Tetragonal Cs2MoCl5 from first principles

This crystal was modelled from Cs2MoF5 (P4/mmm) by replacing F by Cl.

Structure relaxed by HSE06 in our DFT code. Also run on that structure: PBEsol+SOC (VASP) and SCAN (VASP). Relaxed separately: r2SCAN (our DFT code).

Computing times, on virtual CPUs of a shared AMD EPYC server
Method | k-points | One run
HSE06 (our DFT code) | 5×5×8 | 50 s on 12 CPUs
r2SCAN (our DFT code) | 5×5×8 | 1.7 min on 1 CPU
PBEsol+SOC (VASP) | 5×5×8 | not given
SCAN (VASP) | 5×5×8 | not given
HISS (our DFT code) | 2×2×3 | 98 s on 1 CPU
One run is the wall time to compute the 8-atom cell from scratch, at fixed geometry with those k-points, plus any analysis of its bands, orbitals and charges, which differs between methods. Semilocal runs correct the energies, forces and stresses of HISS (our DFT code) for a coarse k-mesh, and a single run's time leaves them out.

A machine-learned potential finds that this structure, once disturbed, distorts and gains at least 6 meV per atom. Bulk Cs2MoCl5 was computed with parallel spins. At its relaxed geometry under PBEsol, the lower of two antiparallel starts ends about 100 meV per magnetic atom lower, so the moment, gap and stability given are not the ground state's.

The crystal is tetragonal (P4/mmm). Its primitive cell in fractional coordinates:
a, b, c = 7.611, 7.611, 4.966 Å; α, β, γ = 90°, 90°, 90°
Cl 0 0 0.5
Cl 0.2267 0.2267 0
Cl 0.7733 0.7733 0
Cl 0.7733 0.2267 0
Cl 0.2267 0.7733 0
Mo 0 0 0
Cs 0 0.5 0.5
Cs 0.5 0 0.5

Mo has 6 Cl at 2.44 to 2.48 Å.

At 0 K, HSE06 finds no imaginary vibration at the zone centre, though PBEsol in our DFT code finds it unstable in this magnetic order.

Property | HSE06 | r2SCAN | PBEsol+SOC | SCAN
Band gap (eV) | 1.97 | 0.87 | 0.06 | 1.06
Formation energy (eV/atom) | −1.677 | −1.799 | n/a | n/a
Spin moment per atom (μB) | 0.38 | 0.38 | 0.37 | 0.38
Volume per atom (Å³) | 35.95 | 34.88 | n/a | n/a
Highest TO phonon at Γ (cm⁻¹) | 291 | 287 | n/a | n/a

The hybrid HISS in our DFT code disagrees on the band gap, giving 2.97 eV. PBEsol+DMFT in the program w2dynamics has no result, as its self-consistent loop didn't settle.